Relaxed structures: MoSTe

In MoSTe, every Mo atom was replaced by W, Re or Pt. Each began in the structure of MoSTe, and the atoms and the lattice relaxed within its symmetry.

PtSTe (P63mc), relaxed in PBE+D3(BJ) (VASP):
{"group": "P6_3mc", "cell": {"a": 3.619, "c": 10.855}, "sites": [["Pt", "2b", "1/3", "2/3", 0.7418], ["S", "2b", "1/3", "2/3", 0.1128], ["Te", "2b", "1/3", "2/3", 0.3954]]}
